RhPt2Ga2 (Cmmm)

RhPt2Ga2 was built from RhPt2Al2 (Cmmm) by replacing Al by Ga.

We optimised the atoms and lattice with plane-wave r2SCAN in VASP, keeping the symmetry. For comparison we relaxed it with PBEsol (VASP) and the machine-learned potential PET-OMat-S.

Computing times, on virtual CPUs of a shared Intel Xeon server
Method | k-points | One run
r2SCAN (VASP) | 14×14×14 | not given
r2SCAN (GPAW) | 14×14×14 | 10 min on 8 CPUs
PBEsol (VASP) | 14×14×14 | not given
MGGAC (VASP) | 14×14×14 | not given
PET-OMat-S | n/a | under 1 s on 1 CPU
PBEsol+DMFT (w2dynamics) | 12×12×12 | not given
One run is the wall time to compute the 5-atom cell from scratch, at fixed geometry with those k-points, plus any analysis of its bands, orbitals and charges, which differs between methods. DMFT's k-points and times are for primitive cells, which can have fewer atoms, and one run covers its bands and all the iterations of its loop.

The density of states is a broadened average over interpolated bands, and can be 20% or more from the value at the Fermi level itself.

Method | Formation energy (eV/atom) | Volume per atom (Å³) | Bulk modulus (GPa) | Density of states within 0.4 eV of E_F (states/eV per atom)
r2SCAN | −0.573 | 14.79 | n/a | 0.29
PBEsol | −0.527 | 14.59 | n/a | 0.32
PET-OMat-S | −0.517 | 15.25 | 169 | n/a

It has no band gap in r2SCAN, and the states at the Fermi level are mainly Pt d and Rh d. Dynamical mean-field theory (PBEsol+DMFT in w2dynamics; U = 4.5 eV and J = 0.67 eV on Rh d) describes the paramagnet at 600 K. Such results depend on U and J. The paramagnet is a Fermi liquid. It has a mass enhancement of 1.0 and no large unscreened d moment.

At 0 K, PET-OMat-S finds no imaginary vibration in a supercell of 80 atoms.

data_RhPt2Ga2
_symmetry_space_group_name_H-M 'Cmmm'
_symmetry_Int_Tables_number 65
_cell_length_a 2.953
_cell_length_b 16.791
_cell_length_c 2.982
_cell_angle_alpha 90
_cell_angle_beta 90
_cell_angle_gamma 90
loop_
_atom_site_label
_atom_site_fract_x
_atom_site_fract_y
_atom_site_fract_z
Ga1 0 0.4074 0.5
Rh1 0 0 0
Pt1 0 0.1796 0